Relaxed structures: CaRuCoSi2

In CaRuCoSi2, one Co atom in 5 was replaced by Ni or Pt. All runs used one cell of 25 atoms, in which the atoms and the lattice relaxed.

Ni substituting for Co in CaRuCoSi2 (I-4m2), 1 in 5, relaxed in r2SCAN:
{"group": "I-4", "cell": {"a": 8.982, "c": 9.86}, "sites": [["Ca", "2a", 0, 0, 0], ["Ca", "8g", 0.0994, 0.3001, 0.5], ["Co", "8g", 0.0989, 0.8003, 0.75], ["Ni", "2c", 0, 0.5, 0.25], ["Ru", "2d", 0, 0.5, 0.75], ["Ru", "8g", 0.0997, 0.7984, 0.2499], ["Si", "4e", 0, 0, 0.366], ["Si", "8g", 0.1007, 0.3001, 0.8663], ["Si", "8g", 0.102, 0.2957, 0.1313]]}

Ni substituting for Co in CaRuCoSi2 (I-4m2), 1 in 5, relaxed in PBEsol:
{"group": "I-4", "cell": {"a": 8.926, "c": 9.808}, "sites": [["Ca", "2a", 0, 0, 0], ["Ca", "8g", 0.0994, 0.3001, 0.5], ["Co", "8g", 0.0989, 0.8003, 0.75], ["Ni", "2c", 0, 0.5, 0.25], ["Ru", "2d", 0, 0.5, 0.75], ["Ru", "8g", 0.0996, 0.7984, 0.25], ["Si", "4e", 0, 0, 0.368], ["Si", "8g", 0.1007, 0.3, 0.868], ["Si", "8g", 0.1019, 0.2959, 0.1294]]}

Ni substituting for Co in CaRuCoSi2 (I-4m2), 1 in 5, relaxed in r2SCAN+rVV10:
{"group": "I-4", "cell": {"a": 8.959, "c": 9.824}, "sites": [["Ca", "2a", 0, 0, 0], ["Ca", "8g", 0.0994, 0.3001, 0.5], ["Co", "8g", 0.0989, 0.8003, 0.75], ["Ni", "2c", 0, 0.5, 0.25], ["Ru", "2d", 0, 0.5, 0.75], ["Ru", "8g", 0.0997, 0.7984, 0.25], ["Si", "4e", 0, 0, 0.3667], ["Si", "8g", 0.1007, 0.3001, 0.8669], ["Si", "8g", 0.102, 0.2957, 0.1306]]}

Pt substituting for Co in CaRuCoSi2 (I-4m2), 1 in 5, relaxed in r2SCAN:
{"group": "I-4", "cell": {"a": 9.043, "c": 9.839}, "sites": [["Ca", "2a", 0, 0, 0], ["Ca", "8g", 0.099, 0.2994, 0.5003], ["Co", "8g", 0.0974, 0.7993, 0.7492], ["Pt", "2c", 0, 0.5, 0.25], ["Ru", "2d", 0, 0.5, 0.75], ["Ru", "8g", 0.1006, 0.8007, 0.25], ["Si", "4e", 0, 0, 0.366], ["Si", "8g", 0.1006, 0.3005, 0.8662], ["Si", "8g", 0.1053, 0.2891, 0.1306]]}

Pt substituting for Co in CaRuCoSi2 (I-4m2), 1 in 5, relaxed in PBEsol:
{"group": "I-4", "cell": {"a": 8.988, "c": 9.789}, "sites": [["Ca", "2a", 0, 0, 0], ["Ca", "8g", 0.099, 0.2995, 0.5003], ["Co", "8g", 0.0974, 0.7993, 0.749], ["Pt", "2c", 0, 0.5, 0.25], ["Ru", "2d", 0, 0.5, 0.75], ["Ru", "8g", 0.1005, 0.8006, 0.2501], ["Si", "4e", 0, 0, 0.368], ["Si", "8g", 0.1006, 0.3003, 0.8677], ["Si", "8g", 0.1053, 0.289, 0.1288]]}

Pt substituting for Co in CaRuCoSi2 (I-4m2), 1 in 5, relaxed in r2SCAN+rVV10:
{"group": "I-4", "cell": {"a": 9.02, "c": 9.803}, "sites": [["Ca", "2a", 0, 0, 0], ["Ca", "8g", 0.099, 0.2995, 0.5002], ["Co", "8g", 0.0974, 0.7994, 0.7492], ["Pt", "2c", 0, 0.5, 0.25], ["Ru", "2d", 0, 0.5, 0.75], ["Ru", "8g", 0.1006, 0.8007, 0.2501], ["Si", "4e", 0, 0, 0.3668], ["Si", "8g", 0.1006, 0.3004, 0.8668], ["Si", "8g", 0.1053, 0.289, 0.13]]}
